Relaxed structures from a DFT study of 3C-SiC (F-43m) with Ge on 1.56% of the Si sites (7.6×10²⁰ cm⁻³); periodic array of neutral dopants, at the undoped r2SCAN lattice

They can include metastable forms, forms that only their symmetry keeps from distorting, and reference structures, such as a clean host or a free molecule. Many lattices were held, and may come from another functional.

A doped cell (64 C, 1 Ge and 63 Si atoms), relaxed in r2SCAN on the undoped crystal's lattice:
128
Lattice="0 8.7134 8.7134 8.7134 0 8.7134 8.7134 8.7134 0" pbc="T T T"
Ge 0 0 0
Si 2.189 2.189 0.003
Si 4.357 4.357 0
Si 6.525 6.525 0.003
C 1.13 1.13 1.13
C 3.273 3.273 1.09
C 5.44 5.44 1.09
C 7.584 7.584 1.13
Si 2.189 0.003 2.189
Si 0.003 2.189 2.189
Si 4.358 2.179 2.179
Si 2.179 4.358 2.179
Si 6.534 4.356 2.179
Si 4.356 6.534 2.179
Si 8.711 6.525 2.189
Si 6.525 8.711 2.189
C 3.273 1.09 3.273
C 1.09 3.273 3.273
C 5.446 3.268 3.268
C 3.268 5.446 3.268
C 7.623 5.44 3.273
C 5.44 7.623 3.273
C 9.803 7.624 3.267
C 7.624 9.803 3.267
Si 4.357 0 4.357
Si 2.179 2.179 4.358
Si 6.534 2.179 4.356
Si 0 4.357 4.357
Si 4.357 4.357 4.357
Si 8.713 4.357 4.357
Si 2.179 6.534 4.356
Si 6.534 6.534 4.358
Si 10.892 6.535 4.357
Si 4.357 8.713 4.357
Si 8.713 8.713 4.357
Si 6.535 10.892 4.357
C 5.44 1.09 5.44
C 3.268 3.268 5.446
C 7.623 3.273 5.44
C 1.09 5.44 5.44
C 5.446 5.446 5.446
C 9.803 5.446 5.446
C 3.273 7.623 5.44
C 7.624 7.624 5.446
C 11.981 7.624 5.446
C 5.446 9.803 5.446
C 9.803 9.803 5.446
C 7.624 11.981 5.446
Si 6.525 0.003 6.525
Si 4.356 2.179 6.534
Si 8.711 2.189 6.525
Si 2.179 4.356 6.534
Si 6.534 4.358 6.534
Si 10.892 4.357 6.535
Si 0.003 6.525 6.525
Si 4.358 6.534 6.534
Si 8.713 6.535 6.535
Si 13.07 6.535 6.535
Si 2.189 8.711 6.525
Si 6.535 8.713 6.535
Si 10.892 8.713 6.535
Si 4.357 10.892 6.535
Si 8.713 10.892 6.535
Si 6.535 13.07 6.535
C 7.584 1.13 7.584
C 5.44 3.273 7.623
C 9.803 3.267 7.624
C 3.273 5.44 7.623
C 7.624 5.446 7.624
C 11.981 5.446 7.624
C 1.13 7.584 7.584
C 5.446 7.624 7.624
C 9.802 7.624 7.624
C 14.16 7.624 7.624
C 3.267 9.803 7.624
C 7.624 9.802 7.624
C 11.981 9.803 7.624
C 5.446 11.981 7.624
C 9.803 11.981 7.624
C 7.624 14.16 7.624
Si 6.525 2.189 8.711
Si 4.357 4.357 8.713
Si 8.713 4.357 8.713
Si 2.189 6.525 8.711
Si 6.535 6.535 8.713
Si 10.892 6.535 8.713
Si 4.357 8.713 8.713
Si 8.713 8.713 8.713
Si 13.07 8.713 8.713
Si 6.535 10.892 8.713
Si 10.892 10.892 8.713
Si 8.713 13.07 8.713
C 7.624 3.267 9.803
C 5.446 5.446 9.803
C 9.803 5.446 9.803
C 3.267 7.624 9.803
C 7.624 7.624 9.802
C 11.981 7.624 9.803
C 5.446 9.803 9.803
C 9.802 9.802 9.802
C 14.16 9.803 9.803
C 7.624 11.981 9.803
C 11.981 11.981 9.803
C 9.803 14.16 9.803
Si 6.535 4.357 10.892
Si 4.357 6.535 10.892
Si 8.713 6.535 10.892
Si 6.535 8.713 10.892
Si 10.892 8.713 10.892
Si 8.713 10.892 10.892
Si 13.07 10.892 10.892
Si 10.892 13.07 10.892
C 7.624 5.446 11.981
C 5.446 7.624 11.981
C 9.803 7.624 11.981
C 7.624 9.803 11.981
C 11.981 9.803 11.981
C 9.803 11.981 11.981
C 14.159 11.981 11.981
C 11.981 14.159 11.981
Si 6.535 6.535 13.07
Si 8.713 8.713 13.07
Si 10.892 10.892 13.07
Si 13.07 13.07 13.07
C 7.624 7.624 14.16
C 9.803 9.803 14.16
C 11.981 11.981 14.159
C 14.159 14.159 14.159
